Relaxed structures: Al2Cu

One point defect at a time was put into Al2Cu: Al vacancy; Cu vacancy; N interstitial. The perfect cell has 24 atoms. Its lattice was held, and the atoms relaxed.

A neutral N interstitial in Al2Cu (I4/mcm), 24-atom cell, relaxed in PBE (VASP):
25
Lattice="0 6.0559 4.8861 6.0559 0 -4.8861 -6.0559 0 -4.8861" pbc="T T T"
Al -1.027 1.936 -7.322
N 0.032 2.996 -6.133
Al -2.064 0.899 -4.864
Al 4.021 0.928 -4.935
Al 1.092 1.936 -4.945
Al -1.027 4.055 -4.945
Cu -2.995 3.002 -3.69
Cu 3.06 2.989 -3.69
Cu 0.026 6.023 -3.69
Al -3.927 0.899 -2.516
Al -0.913 2.05 -2.506
Al 0.977 3.941 -2.506
Al 2.1 0.928 -2.445
Al -4.964 4.055 -2.436
Al -2.035 5.063 -2.445
Cu 0.033 0.061 -1.247
Cu -2.903 2.996 -1.247
Cu 2.967 2.995 -1.247
Cu 0.032 5.931 -1.247
Al 0.977 2.051 0.012
Al -0.913 3.941 0.013
Al -3.927 5.092 0.022
Al 2.1 5.063 -0.049
Cu 0.039 6.023 1.196
Al -2.064 5.092 2.37
